Relaxed structures from a DFT study of Co on Mg's site in MgAl2O4 (Fd-3m)

They can include metastable forms and reference structures, such as a clean host or a free molecule. Learned potentials proposed many of the starting structures, and made any amorphous part.

A periodic cell (Al24CoMg11O48, charge +1, atomic moments summing to 3.8 μB), relaxed in r2SCAN:
84
Lattice="-8.0847 -4.0424 4.0424 -4.0424 4.0424 8.0847 -4.0424 8.0847 -4.0424" pbc="T T T"
Al -4.035 6.018 -2.028
O -5.93 6.182 -1.928
O -10.04 3.953 -0.065
O -4.133 6.185 -0.134
O -5.925 7.983 -0.138
Al -2.043 2.012 0.012
Al -8.06 4.045 0.008
Al -6.05 6.067 -0.013
O -3.934 1.908 0.112
O -6.164 4.159 0.1
O -7.968 5.954 0.097
Mg -7.075 1.009 1.016
Co -11.119 5.054 1.005
Mg -7.07 9.091 1.001
O -3.935 0.107 1.911
O -10.214 1.893 1.908
O -2.125 1.902 1.91
O -7.973 4.162 1.904
O -6.163 5.96 1.894
Al -2.044 0 2.004
Al -4.045 2.02 2.021
Al -6.051 4.044 2.016
Al -8.059 6.061 2.001
O -8.183 -0.131 2.147
O -5.954 2.137 2.128
O -4.146 3.932 2.122
O -12.188 3.953 2.083
O -10.041 6.149 2.082
O -8.209 7.958 2.115
Mg -5.059 -1.008 3.028
Mg -9.098 3.041 3.025
Mg -5.041 7.061 3.026
O -9.976 -0.131 3.939
O -4.151 2.132 3.929
O -5.949 3.944 3.924
O -8.218 6.155 3.904
O -10.008 7.958 3.913
O -8.15 -1.936 3.972
Al -8.078 0.041 4.044
Al -6.061 2.037 4.037
Al -4.039 4.04 4.032
Al -8.089 8.063 4.033
O -7.975 1.929 4.148
Al -12.114 4.046 4.063
O -10.219 4.163 4.15
Al -10.121 6.062 4.064
O -6.176 0.116 4.152
O -12.025 5.954 4.155
O -6.174 8.163 4.153
O -7.971 9.977 4.152
Mg -11.106 1.009 5.047
Mg -7.072 5.054 5.051
Mg -11.121 9.092 5.053
O -7.971 0.116 5.946
O -6.173 1.928 5.95
O -7.969 8.163 5.948
O -12.022 4.159 5.959
O -3.929 4.153 5.954
O -10.228 5.96 5.96
Al -6.069 0.041 6.054
Al -8.085 2.037 6.061
Al -10.106 4.044 6.071
Al -12.136 6.066 6.072
Al -6.054 8.061 6.068
O -9.995 2.136 6.168
O -8.198 3.944 6.174
O -14.051 6.181 6.192
O -5.926 6.152 6.196
O -12.26 7.983 6.198
Mg -9.094 -1.007 7.064
Mg -5.048 3.033 7.075
Mg -9.096 7.062 7.081
O -8.193 2.132 7.972
O -10 3.932 7.976
O -12.256 6.185 7.989
Al -10.101 2.02 8.077
Al -8.09 4.041 8.084
Al -14.15 6.018 8.088
O -10.212 0.107 8.188
O -12.01 1.907 8.189
O -6.168 4.153 8.193
O -10.212 1.901 9.997
Al -10.118 -0.001 10.079
Al -12.11 2.012 10.079

A periodic cell (Al24CoMg11O48, charge +3), relaxed in r2SCAN:
84
Lattice="-8.0847 -4.0424 4.0424 -4.0424 4.0424 8.0847 -4.0424 8.0847 -4.0424" pbc="T T T"
Al -4.017 5.955 -2.038
O -5.889 6.208 -1.949
O -4.101 6.224 -0.171
O -5.894 8.001 -0.165
Al -2.096 1.986 0.021
O -10.106 4.027 0.019
Al -8 4.069 0.011
Al -6.026 6.08 -0.025
O -3.947 1.895 0.123
O -6.136 4.181 0.087
O -7.952 5.97 0.088
Mg -7.087 1.008 1.032
Co -11.118 5.046 1.004
Mg -7.074 9.095 0.997
O -3.957 0.104 1.915
O -10.206 1.863 1.917
O -2.127 1.892 1.905
O -7.963 4.178 1.888
O -6.132 5.975 1.873
Al -2.103 0.009 1.999
Al -4.062 2.02 2.026
O -12.107 4.032 2.018
Al -6.03 4.049 2.013
O -10.117 6.057 1.999
Al -7.997 6.055 1.987
O -5.964 2.148 2.122
O -4.136 3.931 2.103
O -8.243 7.925 2.095
O -8.166 -0.177 2.182
Mg -5.08 -1.005 3.03
Mg -9.103 3.065 3.02
Mg -5.023 7.045 3.029
O -4.153 2.133 3.928
O -5.941 3.966 3.913
O -8.252 6.134 3.871
O -10.028 7.925 3.88
O -9.941 -0.178 3.956
Al -6.062 2.066 4.029
Al -4.035 4.035 4.009
Al -8.097 8.034 4.025
O -8.07 -2.034 4.052
Al -8.068 0.098 4.055
O -7.98 1.957 4.143
Al -12.111 4.07 4.122
Al -10.135 6.056 4.13
O -6.184 0.132 4.153
O -10.234 4.179 4.16
O -12.034 5.971 4.171
O -6.176 8.121 4.159
O -7.971 9.948 4.152
Mg -11.089 1.008 5.036
Mg -7.073 5.051 5.049
Mg -11.125 9.096 5.049
O -7.968 0.132 5.938
O -6.178 1.955 5.945
O -3.917 4.144 5.949
O -7.963 8.12 5.947
Al -6.084 0.101 6.037
O -12.035 4.18 5.986
O -10.249 5.974 5.993
Al -8.094 2.067 6.06
Al -10.11 4.049 6.095
Al -12.149 6.079 6.097
Al -6.043 8.024 6.079
O -10 2.148 6.157
O -8.21 3.966 6.182
O -5.895 6.119 6.227
O -14.072 6.208 6.233
O -12.287 8.001 6.228
Mg -9.092 -1.005 7.042
Mg -5.044 3.037 7.078
Mg -9.093 7.045 7.101
O -8.195 2.133 7.97
O -10.018 3.931 7.987
O -12.294 6.223 8.02
Al -10.097 2.02 8.06
Al -8.111 4.034 8.088
Al -14.162 5.958 8.107
O -10.208 0.104 8.164
O -12 1.895 8.175
O -6.172 4.144 8.206
Al -10.122 0.007 10.017
O -10.218 1.891 9.995
Al -12.102 1.985 10.025

A periodic cell (Al24CoMg11O48, charge +3, atomic moments summing to 1.9 μB), relaxed in r2SCAN:
84
Lattice="-8.0847 -4.0424 4.0424 -4.0424 4.0424 8.0847 -4.0424 8.0847 -4.0424" pbc="T T T"
Al -4.031 5.964 -2.041
O -5.912 6.191 -1.944
O -4.105 6.216 -0.165
O -5.887 7.998 -0.176
Al -2.103 1.992 0.033
O -10.137 3.951 0.019
Al -7.999 4.059 0.016
Al -6.027 6.074 -0.03
O -3.951 1.898 0.122
O -6.14 4.176 0.094
O -7.96 5.961 0.089
Mg -7.082 1.006 1.034
Co -11.106 5.044 1.016
Mg -7.069 9.097 0.985
O -3.961 0.104 1.914
O -10.213 1.858 1.913
O -2.12 1.881 1.912
O -7.975 4.19 1.893
O -6.133 5.974 1.871
Al -2.111 -0.008 1.99
Al -4.062 2.019 2.025
O -12.106 3.951 1.984
Al -6.031 4.051 2.015
Al -7.993 6.073 1.984
O -10.132 6.16 1.987
O -5.965 2.151 2.126
O -4.137 3.929 2.107
O -8.22 7.941 2.1
O -8.166 -0.175 2.18
Mg -5.079 -1.006 3.029
Mg -9.105 3.057 3.018
Mg -5.024 7.05 3.026
O -4.154 2.137 3.923
O -5.943 3.966 3.914
O -8.254 6.136 3.868
O -10.022 7.938 3.899
O -9.946 -0.174 3.957
Al -6.064 2.066 4.034
Al -4.035 4.037 4.011
Al -8.095 8.039 4.026
O -8.047 -1.969 4.076
Al -8.067 0.089 4.058
O -7.98 1.953 4.143
Al -12.106 4.062 4.12
O -10.23 4.188 4.148
Al -10.139 6.07 4.127
O -6.18 0.139 4.156
O -12.034 5.963 4.162
O -6.173 8.124 4.163
O -7.97 9.94 4.151
Mg -11.09 1.008 5.042
Mg -7.069 5.055 5.053
Mg -11.139 9.094 5.052
O -7.963 0.139 5.944
O -6.175 1.956 5.947
O -7.961 8.124 5.948
Al -6.069 0.099 6.049
O -3.925 4.148 5.955
O -12.028 4.176 5.98
O -10.251 5.974 5.988
Al -8.088 2.066 6.059
Al -10.107 4.05 6.092
Al -12.152 6.074 6.095
Al -6.042 8.028 6.081
O -9.996 2.151 6.159
O -8.207 3.967 6.18
O -5.883 6.119 6.24
O -14.066 6.194 6.214
O -12.298 7.997 6.236
Mg -9.092 -1.004 7.043
Mg -5.041 3.034 7.082
Mg -9.096 7.05 7.096
O -8.199 2.137 7.968
O -10.017 3.929 7.985
O -12.285 6.214 8.018
Al -10.098 2.019 8.062
Al -8.113 4.036 8.087
Al -14.161 5.963 8.095
O -10.208 0.103 8.163
O -12.002 1.898 8.174
O -6.167 4.151 8.199
Al -10.133 -0.005 10.014
O -10.21 1.883 10.001
Al -12.089 1.99 10.024

A periodic cell (Al24CoMg11O48, charge +3, atomic moments summing to 3.8 μB), relaxed in r2SCAN:
84
Lattice="-8.0847 -4.0424 4.0424 -4.0424 4.0424 8.0847 -4.0424 8.0847 -4.0424" pbc="T T T"
Al -4.026 5.995 -2.033
O -5.911 6.201 -1.938
O -4.119 6.208 -0.15
O -5.913 7.995 -0.144
Al -2.072 2.001 0.011
O -10.071 3.997 -0.03
Al -8.024 4.059 0.003
Al -6.038 6.077 -0.018
O -3.945 1.899 0.113
O -6.149 4.172 0.094
O -7.961 5.962 0.097
Mg -7.088 1.011 1.015
Co -11.111 5.048 1.012
Mg -7.066 9.093 1.009
O -3.946 0.109 1.913
O -10.21 1.878 1.912
O -2.127 1.898 1.907
O -7.971 4.169 1.893
O -6.146 5.962 1.888
Al -2.072 0.004 2.016
Al -4.053 2.017 2.022
Al -6.05 4.048 2.006
Al -8.023 6.059 1.999
O -5.962 2.14 2.122
O -4.148 3.922 2.117
O -12.153 3.997 2.051
O -10.072 6.107 2.051
O -8.223 7.941 2.108
O -8.177 -0.157 2.16
Mg -5.065 -1.013 3.034
Mg -9.105 3.05 3.018
Mg -5.04 7.06 3.025
O -9.962 -0.157 3.945
O -4.15 2.133 3.931
O -5.943 3.943 3.915
O -8.23 6.146 3.892
O -10.015 7.941 3.9
O -8.114 -1.988 4.009
Al -8.078 0.054 4.044
Al -6.061 2.046 4.032
Al -4.034 4.036 4.024
Al -8.091 8.051 4.031
O -7.98 1.932 4.143
Al -12.12 4.059 4.098
Al -10.124 6.059 4.1
O -6.183 0.128 4.157
O -10.23 4.17 4.152
O -12.026 5.962 4.162
O -6.174 8.152 4.156
O -7.97 9.965 4.152
Mg -11.107 1.01 5.034
Mg -7.076 5.054 5.046
Mg -11.114 9.093 5.056
O -7.966 0.128 5.939
O -3.917 4.154 5.95
O -7.966 8.153 5.948
O -6.172 1.936 5.95
O -12.029 4.172 5.973
O -10.235 5.962 5.977
Al -6.066 0.06 6.056
Al -8.09 2.046 6.061
Al -10.117 4.048 6.073
Al -12.141 6.077 6.084
Al -6.055 8.045 6.067
O -10 2.14 6.16
O -8.207 3.943 6.179
O -5.917 6.135 6.205
O -14.061 6.201 6.212
O -12.267 7.995 6.209
Mg -9.089 -1.013 7.057
Mg -5.04 3.034 7.082
Mg -9.097 7.059 7.083
O -8.191 2.133 7.973
O -10.005 3.921 7.975
O -12.273 6.208 8.003
Al -10.101 2.017 8.069
Al -8.099 4.036 8.088
Al -14.155 5.995 8.097
O -10.209 0.109 8.177
O -12.01 1.899 8.177
O -6.173 4.154 8.206
Al -10.107 0.004 10.05
O -10.215 1.898 9.996
Al -12.111 2.001 10.05

A periodic cell (Al24CoMg11O48, charge -1, atomic moments summing to 1.9 μB), relaxed in r2SCAN:
84
Lattice="-8.0847 -4.0424 4.0424 -4.0424 4.0424 8.0847 -4.0424 8.0847 -4.0424" pbc="T T T"
Al -4.043 6.072 -2.029
Al -6.064 8.07 -2.027
O -5.973 6.15 -1.904
O -9.98 3.881 -0.168
O -4.156 6.16 -0.103
O -5.964 7.966 -0.105
Al -2.014 2.008 -0.006
Al -8.109 4.042 -0.004
Al -6.064 6.058 -0.005
O -3.945 1.902 0.107
O -6.175 4.146 0.109
O -7.966 5.952 0.116
Mg -7.073 1.005 1.006
Mg -7.073 9.099 0.995
Co -11.01 5.156 1.112
O -3.956 0.089 1.917
O -10.213 1.897 1.909
O -2.156 1.899 1.907
O -7.964 4.156 1.911
O -6.164 5.951 1.912
Al -4.05 2.005 2.016
Al -6.066 4.038 2.011
Al -8.067 6.076 2.03
Al -10.088 8.112 2.034
O -8.193 -0.109 2.117
O -5.957 2.128 2.124
O -12.291 3.881 2.142
O -4.156 3.925 2.12
O -8.166 8 2.141
O -9.915 6.259 2.208
Mg -9.12 3.053 3.003
Mg -5.051 7.078 3.027
Mg -5.091 -1.048 3.058
O -8.245 -1.901 3.877
O -10.006 -0.109 3.93
O -4.158 2.127 3.921
O -5.954 3.93 3.921
Al -8.083 -0.023 4.039
Al -6.07 2.026 4.039
Al -12.126 4.042 4.014
Al -4.036 4.034 4.027
O -8.168 6.186 3.955
O -9.982 8 3.956
Al -8.073 8.091 4.05
O -7.981 1.922 4.142
Al -10.093 6.076 4.055
O -6.172 0.128 4.157
O -10.211 4.157 4.158
O -12.007 5.952 4.155
O -6.163 8.195 4.151
O -7.971 9.982 4.152
Mg -11.116 1.005 5.05
Mg -11.128 9.099 5.05
Mg -7.071 5.038 5.052
O -12.013 4.146 5.947
O -3.932 4.141 5.92
O -7.965 0.128 5.951
O -6.162 1.939 5.96
O -10.21 5.951 5.958
O -7.972 8.195 5.959
Al -8.083 2.026 6.053
Al -10.112 4.038 6.057
Al -12.127 6.058 6.058
O -14.027 6.15 6.149
Al -14.149 8.071 6.059
Al -6.062 8.084 6.061
O -9.998 2.128 6.165
O -8.202 3.93 6.169
O -5.971 6.176 6.152
O -12.228 7.967 6.158
Mg -9.065 -1.047 7.032
Mg -5.015 3.066 7.108
Mg -9.095 7.078 7.072
O -8.201 2.127 7.964
O -10.003 3.925 7.966
O -12.225 6.16 7.966
Al -10.106 2.005 8.072
Al -8.095 4.034 8.086
Al -14.151 6.072 8.079
O -10.206 0.09 8.167
O -12.016 1.902 8.178
O -6.202 4.142 8.191
O -10.216 1.899 9.966
Al -12.129 2.008 10.108

A periodic cell (Al24CoMg11O48, charge -3), relaxed in r2SCAN:
84
Lattice="-8.0847 -4.0424 4.0424 -4.0424 4.0424 8.0847 -4.0424 8.0847 -4.0424" pbc="T T T"
O -5.93 6.13 -1.961
Al -4.045 6.058 -2.049
Al -6.056 8.059 -2.009
O -9.944 3.899 -0.111
O -4.152 6.121 -0.119
O -5.959 7.921 -0.109
Al -1.991 2.015 0.011
Al -8.069 4.025 -0.012
O -7.803 5.881 -0.031
Al -6.01 6.014 -0.047
O -3.925 1.888 0.134
O -6.088 4.106 0.087
Mg -7.004 9.137 0.972
Mg -7.054 1.013 1.077
O -9.719 6.501 1.277
Co -10.923 5.236 1.786
O -10.243 1.869 1.908
O -2.15 1.899 1.925
O -7.879 4.153 1.858
O -6.137 5.957 1.883
Al -8.085 6.076 1.9
O -3.949 0.08 1.972
Al -4.029 2.012 2.043
Al -6.017 4.07 1.98
O -8.247 -0.109 2.078
O -5.918 2.195 2.097
O -4.11 3.956 2.14
O -8.117 8.075 2.117
O -12.276 3.87 2.152
Mg -9.284 3.285 2.892
Mg -5.081 7.023 3.098
Mg -5.163 -1.106 3.274
O -8.246 6.152 3.818
O -10.04 7.933 3.81
O -8.246 -1.845 3.889
O -10.05 -0.097 3.901
O -4.152 2.158 3.935
O -5.931 3.993 3.915
Al -10.254 5.91 3.925
Al -8.127 0.051 3.985
O -6.268 0.329 3.973
Al -6.125 2.127 3.994
Al -3.986 4.034 4.048
Al -8.12 8.064 3.98
O -8.063 2.065 4.095
Al -12.13 4.017 4.053
O -8 9.974 4.148
O -6.206 8.171 4.154
O -10.288 3.961 4.386
O -12.207 5.863 4.37
Mg -7.151 5.049 5.009
Mg -11.106 9.034 5.035
Mg -11.074 1.046 5.068
Al -6.063 0.046 5.94
O -7.997 0.218 5.867
O -6.187 1.981 5.915
O -8.015 8.153 5.908
Al -8.109 2.072 6.026
O -3.92 4.139 5.953
O -10.229 5.919 5.959
Al -6.101 8.063 6.038
O -12.046 4.101 6.1
O -6.004 6.147 6.143
Al -14.127 8.064 6.118
Al -10.153 4.016 6.171
O -8.207 3.952 6.226
Al -12.149 6.006 6.153
O -14.064 6.157 6.243
O -12.203 7.925 6.179
O -9.995 2.104 6.272
Mg -8.859 -1.156 6.968
Mg -5.035 3.055 7.096
Mg -9.075 7.013 7.051
O -8.165 2.124 7.992
O -12.212 6.142 8.019
Al -10.063 1.969 8.14
O -9.982 3.918 8.051
Al -8.081 4.019 8.143
Al -14.172 6.091 8.112
O -10.148 0.057 8.204
O -11.987 1.885 8.228
O -6.187 4.144 8.213
O -10.199 1.893 10.021
Al -12.124 2.003 10.151

A periodic cell (Al24CoMg11O48, charge -3, atomic moments summing to 2 μB), relaxed in r2SCAN:
84
Lattice="-8.0847 -4.0424 4.0424 -4.0424 4.0424 8.0847 -4.0424 8.0847 -4.0424" pbc="T T T"
O -5.935 6.122 -1.964
Al -4.051 6.052 -2.045
Al -6.074 8.051 -2.005
O -9.938 3.899 -0.114
O -7.795 5.858 -0.053
Al -6.015 5.997 -0.056
O -4.163 6.11 -0.116
O -5.975 7.912 -0.105
Al -1.989 2.016 0.017
Al -8.06 4.015 -0.024
O -3.921 1.893 0.137
O -6.087 4.089 0.086
Mg -7.016 9.134 0.973
Mg -7.059 1.015 1.071
O -9.683 6.547 1.191
Co -10.929 5.207 1.705
O -7.893 4.147 1.849
O -10.241 1.891 1.918
O -2.137 1.901 1.934
O -6.144 5.949 1.873
Al -8.086 6.081 1.898
O -3.953 0.087 1.968
Al -4.029 2.016 2.043
Al -6.022 4.068 1.977
O -8.247 -0.103 2.089
O -5.924 2.199 2.096
O -4.109 3.955 2.143
O -8.11 8.081 2.132
O -12.305 3.862 2.167
Mg -9.24 3.251 2.933
Mg -5.101 7.019 3.1
Mg -5.147 -1.089 3.266
O -8.204 6.165 3.833
O -10.027 7.945 3.81
O -8.238 -1.846 3.904
O -10.041 -0.094 3.911
O -4.154 2.163 3.934
O -5.936 3.993 3.915
Al -10.229 5.899 3.933
Al -8.121 0.058 3.993
O -6.277 0.349 3.956
Al -6.128 2.133 3.994
Al -8.111 8.069 3.989
O -8.068 2.064 4.115
Al -12.157 3.99 4.085
Al -3.997 4.042 4.051
O -6.193 8.188 4.168
O -7.989 9.986 4.157
O -12.199 5.852 4.328
O -10.309 3.932 4.373
Mg -7.135 5.055 5.025
Mg -11.101 9.032 5.029
Mg -11.08 1.046 5.069
Al -6.041 0.059 5.933
O -7.987 0.198 5.879
O -6.184 1.987 5.916
O -8.007 8.159 5.917
Al -8.102 2.064 6.041
O -3.922 4.142 5.958
O -10.235 5.903 5.957
Al -6.097 8.072 6.047
O -12.067 4.09 6.082
Al -12.154 6.003 6.13
Al -14.129 8.066 6.121
Al -10.156 4.005 6.163
O -8.21 3.951 6.226
O -14.064 6.159 6.23
O -5.991 6.153 6.159
O -12.205 7.915 6.161
O -9.993 2.095 6.276
Mg -8.924 -1.094 7.017
Mg -9.074 7.006 7.042
Mg -5.034 3.051 7.1
O -8.166 2.126 7.998
O -9.987 3.917 8.046
O -12.215 6.135 8.004
Al -10.069 1.981 8.146
Al -8.08 4.024 8.141
Al -14.164 6.09 8.11
O -10.16 0.068 8.213
O -11.992 1.892 8.231
O -6.183 4.144 8.215
O -10.2 1.895 10.027
Al -12.122 2.007 10.157

A periodic cell (Al24CoMg11O48, charge -2, atomic moments summing to 1.2 μB), relaxed in r2SCAN:
84
Lattice="-8.0847 -4.0424 4.0424 -4.0424 4.0424 8.0847 -4.0424 8.0847 -4.0424" pbc="T T T"
Al -4.035 6.092 -2.024
Al -6.063 8.062 -2.014
O -5.964 6.14 -1.904
O -9.958 3.879 -0.159
O -4.15 6.149 -0.09
O -5.962 7.959 -0.089
Al -2.071 1.983 -0.019
Al -8.108 4.046 0.002
Al -6.053 6.053 -0.004
O -3.97 1.883 0.112
O -6.162 4.139 0.109
O -7.922 5.943 0.122
Co -11.08 5.681 0.948
Mg -7.068 1.001 1.03
Mg -7.086 9.098 0.991
O -10.206 1.893 1.918
O -2.192 1.878 1.904
O -7.944 4.144 1.917
O -6.153 5.947 1.921
Al -10.098 -0.005 2.025
O -3.992 0.059 1.951
Al -4.066 1.978 2.034
Al -6.05 4.039 2.003
Al -8.054 6.059 2.034
O -8.184 -0.134 2.128
O -5.955 2.148 2.12
O -4.146 3.92 2.106
O -8.173 7.985 2.139
O -12.283 3.884 2.167
O -9.872 6.151 2.266
Mg -9.124 3.066 3.001
Mg -5.053 7.08 3.031
Mg -5.201 -1.127 3.164
O -8.361 -2.026 3.779
O -9.989 -0.135 3.939
O -4.149 2.144 3.92
O -5.939 3.952 3.913
O -9.986 7.985 3.946
Al -12.12 4.045 4.01
Al -4.004 4.018 4.004
O -8.151 6.193 3.973
Al -8.077 8.093 4.048
Al -8.031 -0.086 4.073
O -6.131 0.261 4.143
O -7.986 1.957 4.141
Al -6.073 2.078 4.054
Al -10.088 6.058 4.076
O -10.206 4.143 4.183
O -12.001 5.946 4.188
O -6.159 8.204 4.153
O -7.97 9.986 4.153
Mg -7.082 5.022 5.045
Mg -11.13 9.099 5.04
Mg -11.092 0.998 5.051
O -3.922 4.118 5.89
Al -6.066 -0.02 6.044
O -7.975 0.224 5.978
O -6.157 1.977 5.973
Al -8.07 2.061 6.05
O -12.015 4.142 5.958
O -10.204 5.947 5.972
O -7.97 8.205 5.964
Al -10.12 4.035 6.073
Al -12.128 6.052 6.066
O -6.007 6.181 6.115
Al -14.137 8.065 6.058
O -10.003 2.14 6.167
O -8.212 3.944 6.185
O -14.028 6.143 6.156
O -12.214 7.957 6.159
Mg -8.986 -1.111 6.949
Mg -5.01 3.085 7.116
Mg -9.09 7.079 7.071
O -8.205 2.133 7.969
O -10.018 3.919 7.974
O -12.214 6.151 7.972
O -10.178 0.06 8.131
Al -10.093 1.98 8.055
Al -8.121 4.012 8.123
Al -14.147 6.086 8.088
O -12.015 1.886 8.155
O -6.238 4.115 8.203
O -10.218 1.876 9.917
Al -12.141 1.985 10.061

A periodic cell (Al24CoMg11O48, atomic moments summing to 2.9 μB), relaxed in r2SCAN:
84
Lattice="-8.0847 -4.0424 4.0424 -4.0424 4.0424 8.0847 -4.0424 8.0847 -4.0424" pbc="T T T"
Al -4.04 6.055 -2.024
O -5.951 6.17 -1.914
O -9.986 3.922 -0.121
O -4.148 6.171 -0.113
O -5.952 7.973 -0.111
Al -2.025 2.017 -0.002
Al -8.077 4.042 -0.003
Al -6.06 6.062 -0.003
O -3.934 1.907 0.11
O -6.168 4.151 0.106
O -7.971 5.952 0.106
Mg -7.072 1.009 1.009
Co -11.115 5.05 1.008
Mg -7.073 9.095 1.007
O -3.936 0.104 1.912
O -10.215 1.906 1.908
O -2.134 1.905 1.907
O -7.971 4.154 1.906
O -6.168 5.953 1.907
Al -2.027 -0.003 2.02
Al -4.045 2.018 2.02
Al -6.059 4.042 2.018
Al -8.077 6.063 2.016
O -8.193 -0.113 2.127
O -5.954 2.131 2.128
O -12.242 3.923 2.135
O -4.15 3.931 2.126
O -9.987 6.182 2.134
O -8.192 7.974 2.128
Mg -5.062 -1.018 3.036
Mg -9.101 3.04 3.022
Mg -5.049 7.07 3.028
O -8.2 -1.905 3.921
O -9.996 -0.113 3.93
O -4.151 2.13 3.93
O -5.951 3.935 3.928
O -8.193 6.171 3.929
O -9.994 7.974 3.93
Al -8.084 0.007 4.038
Al -6.063 2.026 4.04
Al -12.126 4.042 4.045
Al -4.038 4.039 4.035
Al -10.106 6.063 4.045
Al -8.082 8.081 4.04
O -7.975 1.918 4.147
O -6.17 8.187 4.149
O -6.175 0.115 4.151
O -10.217 4.154 4.152
O -12.015 5.952 4.151
O -7.972 9.991 4.151
Mg -11.116 9.094 5.05
Mg -11.113 1.009 5.051
Mg -7.073 5.049 5.05
O -7.971 0.115 5.947
O -3.927 4.151 5.947
O -6.171 1.918 5.952
O -12.017 4.151 5.953
O -10.215 5.953 5.954
O -7.974 8.188 5.952
Al -6.062 0.008 6.061
Al -8.083 2.026 6.06
Al -10.105 4.042 6.063
Al -12.125 6.062 6.062
Al -6.062 8.079 6.061
O -9.995 2.131 6.169
O -8.195 3.935 6.172
O -14.036 6.171 6.172
O -5.952 6.169 6.171
O -12.234 7.973 6.171
Mg -9.087 -1.018 7.06
Mg -5.045 3.04 7.079
Mg -9.094 7.07 7.073
O -8.193 2.13 7.972
O -9.997 3.931 7.973
O -12.236 6.171 7.973
Al -10.103 2.018 8.078
Al -8.088 4.039 8.084
Al -14.147 6.055 8.083
O -10.211 0.105 8.185
O -12.013 1.907 8.188
O -6.176 4.151 8.196
O -10.215 1.906 9.989
Al -10.103 -0.003 10.095
Al -12.124 2.018 10.097

A periodic cell (Al24CoMg11O48, charge +2, atomic moments summing to 4.7 μB), relaxed in r2SCAN:
84
Lattice="-8.0847 -4.0424 4.0424 -4.0424 4.0424 8.0847 -4.0424 8.0847 -4.0424" pbc="T T T"
Al -4.026 5.995 -2.033
O -5.912 6.195 -1.937
O -4.119 6.206 -0.151
O -5.915 7.991 -0.145
Al -2.071 2 0.011
O -10.065 3.995 -0.039
Al -8.029 4.058 0.006
Al -6.039 6.072 -0.017
O -3.942 1.9 0.115
O -6.151 4.169 0.095
O -7.962 5.963 0.098
Mg -7.084 1.008 1.022
Co -11.113 5.049 1.01
Mg -7.072 9.094 1.002
O -3.946 0.105 1.912
O -10.21 1.887 1.912
O -2.125 1.899 1.905
O -7.972 4.169 1.895
O -6.148 5.965 1.886
Al -2.074 0.005 2.007
Al -4.055 2.02 2.022
Al -6.042 4.045 2.014
Al -8.027 6.059 2
O -5.961 2.14 2.124
O -4.141 3.93 2.112
O -12.162 3.995 2.057
O -10.066 6.105 2.057
O -8.222 7.943 2.109
O -8.176 -0.154 2.162
Mg -5.069 -1.008 3.029
Mg -9.098 3.051 3.024
Mg -5.035 7.056 3.029
O -9.96 -0.154 3.946
O -4.151 2.131 3.927
O -5.945 3.951 3.919
O -8.228 6.148 3.894
O -10.014 7.943 3.901
O -8.118 -1.988 4.004
Al -8.074 0.06 4.048
Al -6.061 2.047 4.032
Al -4.037 4.036 4.019
Al -8.091 8.053 4.032
O -7.976 1.936 4.146
Al -12.117 4.059 4.093
Al -10.122 6.059 4.095
O -6.18 0.118 4.155
O -10.228 4.169 4.151
O -12.025 5.963 4.16
O -6.173 8.15 4.156
O -7.971 9.971 4.151
Mg -11.1 1.008 5.039
Mg -7.072 5.051 5.05
Mg -11.121 9.094 5.051
O -7.968 0.118 5.942
O -6.175 1.936 5.947
O -7.967 8.15 5.949
Al -6.073 0.064 6.049
O -3.921 4.148 5.952
O -12.027 4.169 5.971
O -10.236 5.965 5.975
Al -8.09 2.047 6.061
Al -10.108 4.045 6.081
Al -12.14 6.072 6.084
Al -6.051 8.048 6.072
O -9.998 2.14 6.161
O -8.204 3.951 6.177
O -5.916 6.139 6.206
O -14.059 6.195 6.21
O -12.268 7.991 6.208
Mg -9.093 -1.008 7.054
Mg -5.047 3.035 7.075
Mg -9.094 7.056 7.088
O -8.195 2.131 7.972
O -10.01 3.93 7.981
O -12.273 6.206 8.003
Al -10.1 2.02 8.067
Al -8.103 4.036 8.086
Al -14.155 5.995 8.096
O -10.21 0.105 8.177
O -12.007 1.9 8.181
O -6.17 4.148 8.202
Al -10.116 0.005 10.049
O -10.218 1.899 9.997
Al -12.111 2 10.051
